Relaxed structures: MgCl2

The crystal structure of MgCl2 was changed from octahedral (1T) to Ama2, fluorite or R-3m. The composition was held, and the atoms and the lattice relaxed within each structure's symmetry.

MgCl2 (Cmcm), unstable to distortion according to a learned potential, relaxed in PBE+D3(BJ) (VASP):
{"group": "Cmcm", "cell": {"a": 4.291, "b": 7.473, "c": 9.527}, "sites": [["Cl", "4b", 0, 0.5, 0], ["Cl", "4c", 0, 0.1683, 0.75], ["Mg", "4c", 0, 0.4989, 0.25]]}

MgCl2 (Fm-3m), unstable to distortion according to a learned potential, relaxed in PBE+D3(BJ) (VASP):
{"group": "Fm-3m", "cell": {"a": 6.284}, "sites": [["Cl", "8c", 0.25, 0.25, 0.25], ["Mg", "4a", 0, 0, 0]]}
